Relaxed structures: Bi5Se8

Films of Bi5Se8 with (001) faces were cut to different thicknesses. Each has the bulk's composition, and bare surfaces. The in-plane lattice was held at the bulk's, and all atoms relaxed.

Bi5Se8 (F-43m), relaxed in PBEsol (our DFT code):
{"group": "F-43m", "cell": {"a": 11.946}, "sites": [["Bi", "4a", 0, 0, 0], ["Bi", "16e", 0.1163, 0.1163, 0.3837], ["Se", "16e", 0.1213, 0.1213, 0.6213], ["Se", "16e", 0.1316, 0.1316, 0.1316]]}

Bi5Se8 (F-43m), relaxed in LDA (CP2K):
{"group": "F-43m", "cell": {"a": 11.854}, "sites": [["Bi", "4a", 0, 0, 0], ["Bi", "16e", 0.1164, 0.1164, 0.3836], ["Se", "16e", 0.1222, 0.1222, 0.6222], ["Se", "16e", 0.1321, 0.1321, 0.1321]]}

The (001) surface of Bi5Se8 (F-43m), 6.0 Å film, relaxed in r2SCAN (our DFT code):
13
Lattice="8.5358 0 0 0 8.5358 0 0 0 16.1439" pbc="T T F"
Se 4.268 2.027 6.481
Se 4.268 6.509 6.481
Se 0 2.087 6.72
Se 0 6.449 6.72
Bi 2.131 0 6.769
Bi 6.405 0 6.769
Bi 4.268 4.268 8.072
Se 2.087 0 9.423
Se 6.449 0 9.423
Bi 0 2.131 9.375
Bi 0 6.405 9.375
Se 2.027 4.268 9.663
Se 6.509 4.268 9.663

The (001) surface of Bi5Se8 (F-43m), 6.0 Å film, relaxed in PBEsol (our DFT code):
13
Lattice="8.4475 0 0 0 8.4475 0 0 0 16.1439" pbc="T T F"
Se 4.224 2 6.469
Se 4.224 6.447 6.469
Se 0 2.086 6.717
Se 0 6.362 6.717
Bi 2.105 0 6.773
Bi 6.343 0 6.773
Bi 4.224 4.224 8.072
Se 2.086 0 9.427
Se 6.362 0 9.427
Bi 0 2.105 9.371
Bi 0 6.343 9.371
Se 2 4.224 9.674
Se 6.447 4.224 9.674

The (001) surface of Bi5Se8 (F-43m), 6.0 Å film, relaxed in LDA (CP2K):
13
Lattice="8.3822 0 0 0 8.3822 0 0 0 16.1439" pbc="T T F"
Se 4.191 1.987 6.447
Se 4.191 6.395 6.447
Se 0 2.093 6.749
Se 0 6.289 6.749
Bi 2.086 0 6.754
Bi 6.296 0 6.754
Bi 4.191 4.191 8.072
Se 2.093 0 9.395
Se 6.289 0 9.395
Bi 0 2.086 9.39
Bi 0 6.296 9.39
Se 1.987 4.191 9.697
Se 6.395 4.191 9.697

The (001) surface of Bi5Se8 (F-43m), 11.9 Å film, relaxed in r2SCAN (our DFT code):
26
Lattice="8.5358 0 0 0 8.5358 0 0 0 22.1168" pbc="T T F"
Se 4.268 2.026 6.454
Se 4.268 6.509 6.454
Se 0 2.034 6.628
Se 0 6.502 6.628
Bi 2.067 0 6.734
Bi 6.468 0 6.734
Bi 4.268 4.268 7.968
Se 2.073 0 9.437
Se 6.463 0 9.437
Bi 0 2.048 9.408
Bi 0 6.487 9.408
Se 2.049 4.268 9.613
Se 6.487 4.268 9.613
Se 0 2.219 12.504
Se 0 6.316 12.504
Se 4.268 2.195 12.68
Bi 2.219 4.268 12.709
Bi 6.316 4.268 12.709
Se 4.268 6.341 12.68
Bi 0 0 14.149
Bi 4.268 2.201 15.383
Bi 4.268 6.335 15.383
Se 2.234 4.268 15.489
Se 6.302 4.268 15.489
Se 2.242 0 15.663
Se 6.294 0 15.663

The (001) surface of Bi5Se8 (F-43m), 11.9 Å film, relaxed in PBEsol (our DFT code):
26
Lattice="8.4475 0 0 0 8.4475 0 0 0 22.1168" pbc="T T F"
Se 4.224 1.981 6.465
Se 4.224 6.467 6.465
Se 0 2.038 6.669
Se 0 6.409 6.669
Bi 2.04 0 6.789
Bi 6.408 0 6.789
Bi 4.224 4.224 7.971
Se 2.071 0 9.494
Se 6.376 0 9.494
Bi 0 2.024 9.452
Bi 0 6.423 9.452
Se 2.026 4.224 9.635
Se 6.422 4.224 9.635
Se 0 2.198 12.481
Se 0 6.249 12.481
Se 4.224 2.152 12.623
Se 4.224 6.295 12.623
Bi 2.2 4.224 12.665
Bi 6.248 4.224 12.665
Bi 0 0 14.145
Bi 4.224 2.184 15.328
Bi 4.224 6.263 15.328
Se 2.186 4.224 15.448
Se 6.262 4.224 15.448
Se 2.243 0 15.652
Se 6.204 0 15.652

The (001) surface of Bi5Se8 (F-43m), 11.9 Å film, relaxed in LDA (CP2K):
26
Lattice="8.3822 0 0 0 8.3822 0 0 0 22.1168" pbc="T T F"
Se 4.191 1.962 6.448
Se 4.191 6.421 6.448
Se 0 2.037 6.716
Se 0 6.346 6.716
Bi 2.025 0 6.818
Bi 6.357 0 6.818
Bi 4.191 4.191 7.96
Se 2.075 0 9.518
Se 6.308 0 9.518
Bi 0 2.007 9.486
Bi 0 6.375 9.486
Se 2.008 4.191 9.637
Se 6.374 4.191 9.637
Se 0 2.183 12.48
Se 0 6.199 12.48
Se 4.191 2.117 12.599
Bi 2.184 4.191 12.631
Bi 6.198 4.191 12.631
Se 4.191 6.266 12.599
Bi 0 0 14.156
Bi 4.191 2.166 15.298
Bi 4.191 6.216 15.298
Se 2.154 4.191 15.4
Se 6.228 4.191 15.4
Se 2.23 0 15.669
Se 6.153 0 15.669

The (001) surface of Bi5Se8 (F-43m), 17.9 Å film, relaxed in r2SCAN (our DFT code):
39
Lattice="8.5358 0 0 0 8.5358 0 0 0 28.0897" pbc="T T F"
Se 4.268 2.047 6.438
Se 4.268 6.489 6.438
Se 0 2.012 6.571
Se 0 6.524 6.571
Bi 2.047 0 6.702
Bi 6.489 0 6.702
Bi 4.268 4.268 7.935
Se 2.066 0 9.409
Se 6.469 0 9.409
Bi 0 2.045 9.392
Bi 0 6.491 9.392
Se 2.047 4.268 9.548
Se 6.489 4.268 9.548
Se 0 2.229 12.422
Se 0 6.307 12.422
Se 4.268 2.213 12.615
Se 4.268 6.323 12.615
Bi 2.274 4.268 12.655
Bi 6.261 4.268 12.655
Bi 0 0 14.045
Bi 4.268 2.274 15.435
Bi 4.268 6.261 15.435
Se 2.213 4.268 15.475
Se 6.323 4.268 15.475
Se 2.229 0 15.668
Se 6.307 0 15.668
Se 4.268 2.047 18.541
Se 4.268 6.489 18.541
Bi 2.045 0 18.697
Bi 6.491 0 18.697
Se 0 2.066 18.681
Se 0 6.469 18.681
Bi 4.268 4.268 20.154
Bi 0 2.047 21.388
Bi 0 6.489 21.388
Se 2.012 0 21.519
Se 6.524 0 21.519
Se 2.047 4.268 21.652
Se 6.489 4.268 21.652

The (001) surface of Bi5Se8 (F-43m), 17.9 Å film, relaxed in PBEsol (our DFT code):
39
Lattice="8.4475 0 0 0 8.4475 0 0 0 28.0897" pbc="T T F"
Se 4.224 1.996 6.476
Se 4.224 6.451 6.476
Se 0 2.022 6.635
Se 0 6.426 6.635
Bi 2.03 0 6.781
Bi 6.418 0 6.781
Bi 4.224 4.224 7.976
Bi 0 2.025 9.446
Bi 0 6.422 9.446
Se 2.066 0 9.487
Se 6.382 0 9.487
Se 2.024 4.224 9.614
Se 6.424 4.224 9.614
Se 0 2.22 12.434
Se 0 6.228 12.434
Se 4.224 2.163 12.611
Se 4.224 6.284 12.611
Bi 2.256 4.224 12.657
Bi 6.192 4.224 12.657
Bi 0 0 14.045
Bi 4.224 2.256 15.433
Bi 4.224 6.192 15.433
Se 2.163 4.224 15.478
Se 6.284 4.224 15.478
Se 2.22 0 15.656
Se 6.228 0 15.656
Se 4.224 2.024 18.475
Se 4.224 6.424 18.475
Bi 2.025 0 18.644
Bi 6.422 0 18.644
Se 0 2.066 18.602
Se 0 6.382 18.602
Bi 4.224 4.224 20.114
Bi 0 2.03 21.309
Bi 0 6.418 21.309
Se 2.022 0 21.454
Se 6.426 0 21.454
Se 1.996 4.224 21.614
Se 6.451 4.224 21.614

The (001) surface of Bi5Se8 (F-43m), 17.9 Å film, relaxed in LDA (CP2K):
39
Lattice="8.3822 0 0 0 8.3822 0 0 0 28.0897" pbc="T T F"
Se 4.191 1.977 6.485
Se 4.191 6.405 6.485
Se 0 2.023 6.697
Se 0 6.36 6.697
Bi 2.019 0 6.827
Bi 6.363 0 6.827
Bi 4.191 4.191 7.997
Se 2.068 0 9.527
Se 6.315 0 9.527
Bi 0 2.01 9.486
Bi 0 6.372 9.486
Se 2.007 4.191 9.65
Se 6.376 4.191 9.65
Se 0 2.212 12.449
Se 0 6.17 12.449
Se 4.191 2.131 12.616
Se 4.191 6.252 12.616
Bi 2.24 4.191 12.66
Bi 6.142 4.191 12.66
Bi 0 0 14.045
Bi 4.191 2.24 15.43
Bi 4.191 6.142 15.43
Se 2.131 4.191 15.474
Se 6.252 4.191 15.474
Se 2.212 0 15.64
Se 6.17 0 15.64
Se 4.191 2.007 18.44
Se 4.191 6.376 18.44
Bi 2.01 0 18.604
Bi 6.372 0 18.604
Se 0 2.068 18.562
Se 0 6.315 18.562
Bi 4.191 4.191 20.093
Bi 0 2.019 21.263
Bi 0 6.363 21.263
Se 2.023 0 21.393
Se 6.36 0 21.393
Se 1.977 4.191 21.605
Se 6.405 4.191 21.605
